Computed properties of SnSi6C3 (R3m)

The starting structure is that of Si (Fd-3m), with 1/10 of the Si replaced by Sn and 3/10 of the Si replaced by C in one ordered arrangement.

Structure relaxed by r2SCAN+rVV10 in the program VASP.

Computing times, on virtual CPUs of a shared Intel Xeon server
Method | k-points | One run
r2SCAN+rVV10 (VASP) | 11×11×11 | 3.9 min on 12 CPUs
mBEEF (VASP) | 11×11×11 | 2.8 min on 6 CPUs
HSE06 (VASP) | 10×10×10 | 2.3 h on 16 CPUs
One run is the wall time to compute the 10-atom cell from scratch, at fixed geometry with those k-points, plus any analysis of its bands, orbitals and charges, which differs between methods. HSE06 (VASP) takes its exact exchange from every second k-point along each axis.

A machine-learned potential finds that this structure, once disturbed, distorts and gains at least 39 meV per atom. The formation energy's elemental references include diamond-cubic C. The density of states is a broadened average over interpolated bands, and can be 20% or more from the value at the Fermi level itself.

Method | Formation energy (eV/atom) | Volume per atom (Å³) | Density of states at E_F (states/eV per atom)
r2SCAN+rVV10 | 0.195 | 14.60 | 0.17

It has no band gap in r2SCAN+rVV10. It has none in HSE06 either.

In r2SCAN+rVV10 it is unstable against its elements.

The crystal is trigonal (R3m). Its primitive cell in POSCAR format:
SnSi6C3
1.0
1.5711 2.7213 0
-1.5711 2.7213 0
0 -1.8142 17.0688
C Si Sn
3 6 1
Direct
0.6831 0.6831 0.0492
0.5161 0.5161 0.5484
0.3011 0.3011 0.9033
0.0291 0.0291 0.0874
0.0759 0.0759 0.2278
0.8584 0.8584 0.5752
0.2647 0.2647 0.794
0.9057 0.9057 0.717
0.6468 0.6468 0.9404
0.4691 0.4691 0.4073